Relaxed structures: V4SbSe8

One point defect at a time was put into V4SbSe8: V-on-Se antisite (7-fold site); H interstitial. The perfect cell has 26 atoms. Its lattice was held, and the atoms relaxed.

V4SbSe8 (I-4m2), spin-polarized, relaxed in PBEsol:
{"group": "I-4m2", "cell": {"a": 7.225, "c": 10.218}, "sites": [["Sb", "2a", 0, 0, 0], ["Se", "8i", 0, 0.2622, 0.3688], ["Se", "8i", 0, 0.2924, 0.854], ["V", "8i", 0, 0.2013, 0.6006]]}

A neutral H interstitial in V4SbSe8 (I-4m2), 26-atom cell, spin-polarized, relaxed in PBEsol:
27
Lattice="0 -5.109 -5.109 0 -5.109 5.109 -10.218 0 0" pbc="T T T"
V -4.024 -4.117 -4.1
Se -1.447 -3.638 -3.621
Se -6.536 -6.646 -1.58
Se -8.751 -3.859 -1.49
Se -3.565 -3.648 -1.507
Se -1.461 -1.511 -1.508
Se -1.273 -6.455 -1.356
V -9.121 -6.167 -1.108
V -0.948 -4.056 -1.03
V -4.07 -1.053 -1.033
Sb -5.059 -5.172 -0.05
H -10.168 -3.041 -0.05
V -9.171 -4.056 0.931
V -6.049 -1.053 0.933
V -0.997 -6.167 1.009
Se -6.391 -8.912 1.257
Se -8.846 -6.455 1.257
Se -3.709 -1.37 1.315
Se -1.368 -3.858 1.391
Se -6.553 -3.648 1.408
Se -8.658 -1.511 1.409
Se -3.583 -6.646 1.481
Se -8.672 -3.638 3.522
Se -6.41 -6.479 3.694
Se -3.728 -3.803 3.753
V -6.095 -4.117 4.001
Sb -10.168 -5.091 5.059
